Pu2Pt2Ga (P4/mbm)

This crystal was modelled from Pu2Pt2Sn (P4/mbm) by replacing Sn by Ga.

How was it computed?
The geometry is from PBEsol (our DFT code, 420 eV cutoff) under symmetry constraints. Values from the hybrid HSE06 (our DFT code) follow a separate relaxation.

Computing times, on virtual CPUs of a shared AMD EPYC server
Method | k-points | One run
PBEsol (our DFT code) | 4×4×9 | 1.9 min on 2 CPUs
r2SCAN (our DFT code) | 4×4×9 | 77 s on 4 CPUs
r2SCAN-L (VASP) | 4×4×9 | not given
HISS (our DFT code) | 4×4×9 | 13 min on 16 CPUs
HSE06 (our DFT code) | 4×4×9 | 8.7 min on 16 CPUs
One run is the wall time to compute the 10-atom cell from scratch, at fixed geometry with those k-points, plus any analysis of its bands, orbitals and charges, which differs between methods.

PBEsol: This metal's shear constants change too much with the k-mesh or smearing to give. In compounds of U, Np and Pu the orbital moment opposes the spin and is usually the larger, so a spin moment doesn't compare with a measured moment. Several 5f metals to which DFT gives moments, such as δ-Pu and UAl2, really have no magnetic order. Spin-orbit coupling is strong in a 5f shell, and a method leaves it out unless its name or settings say otherwise. Energies that count from Pu use its fcc form with parallel spins, and not the stable α phase. PBEsol: Without a Hubbard U, the 5f levels lie too near the Fermi level, and PBEsol's volumes for magnetic 5f compounds are typically 4 to 5% below the measured ones. HSE06: A partly filled 5f shell can settle in one of several states, which need not be the lowest, nor the same in every cell. HSE06 tends to make a metal's bands too wide and its moments too large, so a GGA is often nearer to measurement. Bulk Pu2Pt2Ga was computed with parallel spins. At its relaxed geometry under PBEsol, the lower of two antiparallel starts ends about 25 meV per magnetic atom lower, so the moment, gap and stability given are not the ground state's.

Where are the atoms?
The crystal is tetragonal (P4/mbm). Its primitive cell in fractional coordinates:
a, b, c = 7.285, 7.285, 3.86 Å; α, β, γ = 90°, 90°, 90°
Ga 0.5 0.5 0
Ga 0 0 0
Pt 0.1345 0.6345 0
Pt 0.6345 0.8655 0
Pt 0.8655 0.3655 0
Pt 0.3655 0.1345 0
Pu 0.3276 0.8276 0.5
Pu 0.8276 0.6724 0.5
Pu 0.1724 0.3276 0.5
Pu 0.6724 0.1724 0.5

What does the calculation predict?
Formation energy (eV/atom): PBEsol gives −0.798
Spin moment per atom (μB): PBEsol gives 2.04, HSE06 gives 2.02
Volume per atom (Å³): PBEsol gives 20.48, HSE06 gives 22.23
Bulk modulus (GPa): PBEsol gives 115

It has no band gap in PBEsol, and the states at the Fermi level are mainly Pu f. It has none in HISS or HSE06 either.

What is known of its stability?
At 0 K, PBEsol finds no imaginary vibration at the zone centre.